Relaxed structures: NdLaBr4

Biaxial strain was applied to a sheet of NdLaBr4 in its plane. Positive strain is tensile. Only the atoms relaxed in the strained cells.

A sheet of NdLaBr4, spin-polarized, relaxed in PBEsol (VASP):
6
Lattice="3.6459 0 0 0 7.3369 0 0 0 16.4392" pbc="T T F"
Br 1.823 1.835 6.507
Br 1.823 5.502 6.507
La 0 0 8.22
Nd 0 3.668 8.22
Br 1.823 1.835 9.932
Br 1.823 5.502 9.932

A sheet of NdLaBr4, +1.5% biaxial strain in its plane, spin-polarized, relaxed in PBEsol (VASP):
6
Lattice="3.7002 0 0 0 7.4477 0 0 0 16.4392" pbc="T T F"
Br 1.85 1.859 6.523
Br 1.85 5.589 6.523
La 0 0 8.22
Nd 0 3.724 8.22
Br 1.85 1.859 9.916
Br 1.85 5.589 9.916

A sheet of NdLaBr4, +3% biaxial strain in its plane, spin-polarized, relaxed in PBEsol (VASP):
6
Lattice="3.7549 0 0 0 7.5578 0 0 0 16.4392" pbc="T T F"
Br 1.877 1.881 6.537
Br 1.877 5.677 6.537
La 0 0 8.22
Nd 0 3.779 8.22
Br 1.877 1.881 9.902
Br 1.877 5.677 9.902

A sheet of NdLaBr4, +6% biaxial strain in its plane, spin-polarized, relaxed in PBEsol (VASP):
6
Lattice="3.8642 0 0 0 7.7779 0 0 0 16.4392" pbc="T T F"
Br 1.932 1.922 6.56
Br 1.932 5.856 6.56
La 0 0 8.22
Nd 0 3.889 8.22
Br 1.932 1.922 9.879
Br 1.932 5.856 9.879
